Crystal record: Pt2HfGe2 (I4/mmm)

Pt2HfGe2 was modelled from Co2HfGe2 (I4/mmm) by replacing Co by Pt.

We optimised the atoms and lattice with plane-wave r2SCAN in our DFT code, keeping the symmetry. For comparison we relaxed it with the hybrid HSE06 (our DFT code), PBEsol (our DFT code) and the machine-learned potential PET-OMat-S.

Computing times, on virtual CPUs of a shared AMD EPYC server
Method | k-points | One run
r2SCAN (our DFT code) | 9×9×9 | 39 s on 1 CPU
r2SCAN (GPAW) | 9×9×9 | not given
PBEsol (our DFT code) | 9×9×9 | 19 s on 1 CPU
r2SCAN (our DFT code, second run) | 9×9×9 | 83 s on 1 CPU
mBEEF (VASP) | 9×9×9 | not given
HSE12s (our DFT code) | 7×7×7 | 42 s on 4 CPUs
HSE06 (our DFT code) | 7×7×7 | 38 s on 4 CPUs
PET-OMat-S | n/a | under 1 s on 1 CPU
One run is the wall time to compute the 5-atom cell from scratch, at fixed geometry with those k-points, plus any analysis of its bands, orbitals and charges, which differs between methods.

A machine-learned potential finds that this structure, once disturbed, distorts and gains at least 177 meV per atom. HSE06 tends to make a metal's bands too wide and its moments too large, so a GGA is often nearer to measurement. The density of states is a broadened average over interpolated bands, and can be 20% or more from the value at the Fermi level itself.

The crystal is tetragonal, I4/mmm (No. 139), with a = 4.168 Å, c = 9.943 Å. Its sites are Pt 4d (0, 1/2, 1/4); Ge 4e (0, 0, 0.383); Hf 2a (0, 0, 0).

At 0 K, PBEsol finds it unstable, with imaginary vibration at the zone centre (down to 33i cm⁻¹).

Property | Method and value
Formation energy (eV/atom) | r2SCAN gives −0.412, HSE06 gives −0.543, PBEsol gives −0.428, PET-OMat-S gives −0.378
Volume per atom (Å³) | r2SCAN gives 17.28, HSE06 gives 17.37, PBEsol gives 17.03, PET-OMat-S gives 17.92
Density of states at E_F (states/eV per atom) | r2SCAN gives 0.44, HSE06 gives 0.33, PBEsol gives 0.52
Highest phonon at Γ (cm⁻¹) | PBEsol gives 338, PET-OMat-S gives 307

It has no band gap in r2SCAN, and the states at the Fermi level are mainly Hf d and Pt d. It has none in HSE12s or HSE06 either.